Relaxed structures: YGeTaO6

Biaxial strain was applied to YGeTaO6 in the (0001) plane. Positive strain is tensile. Indices refer to the conventional cell of the ordered crystal (P312). The atoms and the rest of the lattice relaxed, so that the only stress is the imposed one.

YGeTaO6 (P312), relaxed in N12 (VASP):
{"group": "P312", "cell": {"a": 5.07, "c": 4.828}, "sites": [["Ge", "1f", "2/3", "1/3", 0.5], ["O", "6l", 0.345, 0.0351, 0.2819], ["Ta", "1b", 0, 0, 0.5], ["Y", "1c", "1/3", "2/3", 0]]}

YGeTaO6 (P312), -1% biaxial strain in the (0001) plane, relaxed in r2SCAN (VASP):
{"group": "P312", "cell": {"a": 5.053, "c": 4.917}, "sites": [["Ge", "1f", "2/3", "1/3", 0.5], ["O", "6l", 0.3463, 0.0358, 0.2817], ["Ta", "1b", 0, 0, 0.5], ["Y", "1c", "1/3", "2/3", 0]]}

YGeTaO6 (P312), -1% biaxial strain in the (0001) plane, relaxed in PBEsol (VASP):
{"group": "P312", "cell": {"a": 5.045, "c": 4.9}, "sites": [["Ge", "1f", "2/3", "1/3", 0.5], ["O", "6l", 0.3456, 0.0344, 0.2801], ["Ta", "1b", 0, 0, 0.5], ["Y", "1c", "1/3", "2/3", 0]]}

YGeTaO6 (P312), -2% biaxial strain in the (0001) plane, relaxed in r2SCAN (VASP):
{"group": "P312", "cell": {"a": 5.002, "c": 4.971}, "sites": [["Ge", "1f", "2/3", "1/3", 0.5], ["O", "6l", 0.3467, 0.0348, 0.2822], ["Ta", "1b", 0, 0, 0.5], ["Y", "1c", "1/3", "2/3", 0]]}

YGeTaO6 (P312), -2% biaxial strain in the (0001) plane, relaxed in PBEsol (VASP):
{"group": "P312", "cell": {"a": 4.994, "c": 4.955}, "sites": [["Ge", "1f", "2/3", "1/3", 0.5], ["O", "6l", 0.3459, 0.0334, 0.2805], ["Ta", "1b", 0, 0, 0.5], ["Y", "1c", "1/3", "2/3", 0]]}

YGeTaO6 (P312), -3% biaxial strain in the (0001) plane, relaxed in r2SCAN (VASP):
{"group": "P312", "cell": {"a": 4.951, "c": 5.025}, "sites": [["Ge", "1f", "2/3", "1/3", 0.5], ["O", "6l", 0.347, 0.0337, 0.2827], ["Ta", "1b", 0, 0, 0.5], ["Y", "1c", "1/3", "2/3", 0]]}

YGeTaO6 (P312), -3% biaxial strain in the (0001) plane, relaxed in PBEsol (VASP):
{"group": "P312", "cell": {"a": 4.943, "c": 5.011}, "sites": [["Ge", "1f", "2/3", "1/3", 0.5], ["O", "6l", 0.3463, 0.0322, 0.2811], ["Ta", "1b", 0, 0, 0.5], ["Y", "1c", "1/3", "2/3", 0]]}

YGeTaO6 (P312), -3% biaxial strain in the (0001) plane, relaxed in N12 (VASP):
{"group": "P312", "cell": {"a": 4.917, "c": 4.986}, "sites": [["Ge", "1f", "2/3", "1/3", 0.5], ["O", "6l", 0.3462, 0.0324, 0.2831], ["Ta", "1b", 0, 0, 0.5], ["Y", "1c", "1/3", "2/3", 0]]}

YGeTaO6 (P312), -3% biaxial strain in the (0001) plane, other dimensions held, relaxed in r2SCAN (VASP):
{"group": "P312", "cell": {"a": 4.951, "c": 4.863}, "sites": [["Ge", "1f", "2/3", "1/3", 0.5], ["O", "6l", 0.3476, 0.0358, 0.2778], ["Ta", "1b", 0, 0, 0.5], ["Y", "1c", "1/3", "2/3", 0]]}

YGeTaO6 (P312), -3% biaxial strain in the (0001) plane, other dimensions held, relaxed in PBEsol (VASP):
{"group": "P312", "cell": {"a": 4.943, "c": 4.845}, "sites": [["Ge", "1f", "2/3", "1/3", 0.5], ["O", "6l", 0.3469, 0.0347, 0.276], ["Ta", "1b", 0, 0, 0.5], ["Y", "1c", "1/3", "2/3", 0]]}
